ZnIn2S4 (I-4)

ZnIn2S4 was modelled from ZnGa2Te4 (I-4) by replacing Te by S, then replacing Ga by In.

How was it computed?
The geometry is from r2SCAN (VASP, 450 eV cutoff) under symmetry constraints. Single-point runs followed with the hybrid HSE06@PBE (GPAW). Values from PBEsol (GPAW) follow a separate relaxation.

Computing times, on virtual CPUs of a shared server
Method | k-points | One run
r2SCAN (VASP) | 7×7×7 | not given
r2SCAN (GPAW) | 7×7×7 | 13 min on 8 CPUs
PBEsol (GPAW) | 7×7×7 | 6.1 min on 2 CPUs
r2SCAN+rVV10 (VASP) | 7×7×7 | not given
HSE06@PBE (GPAW) | 4×4×4 | 6.6 min on 2 CPUs
One run is the wall time to compute the 7-atom cell from scratch, at fixed geometry with those k-points, plus any analysis of its bands, orbitals and charges, which differs between methods.

The formation energy's elemental references include the S8 molecule.

What does the calculation predict?
Band gap (eV): r2SCAN gives 2.10, HSE06@PBE gives 2.56, PBEsol gives 1.52
Formation energy (eV/atom): r2SCAN gives −0.821, PBEsol gives −0.656
Volume per atom (Å³): r2SCAN gives 24.16, PBEsol gives 23.31
Harmonic-mean electron mass (m_e): r2SCAN gives 0.219, PBEsol gives 0.176
Harmonic-mean hole mass (m_e): r2SCAN gives 0.49, PBEsol gives 0.38

In r2SCAN the gap is direct; the valence edge is mainly S p; the conduction edge is mainly In s, S s and S p.

What has been measured?
A sample of this composition has been made, with a cell that fits Fd-3m (quoted by Brik et al., 2014).

What is known of its stability?
At 0 K, PBEsol finds no imaginary vibration at the zone centre.

Where are the atoms?
The crystal is tetragonal (I-4). Its primitive cell in fractional coordinates:
a, b, c = 6.815, 6.815, 6.815 Å; α, β, γ = 132.43°, 132.43°, 69.55°
Zn 0 0 0
In 0.5 0.5 0
In 0.75 0.25 0.5
S 0.6181 0.648 0.5209
S 0.9027 0.3819 0.0299
S 0.352 0.8728 0.9701
S 0.1272 0.0973 0.4791

Zn has 4 S at 2.35 Å; In has 4 S at 2.48 Å.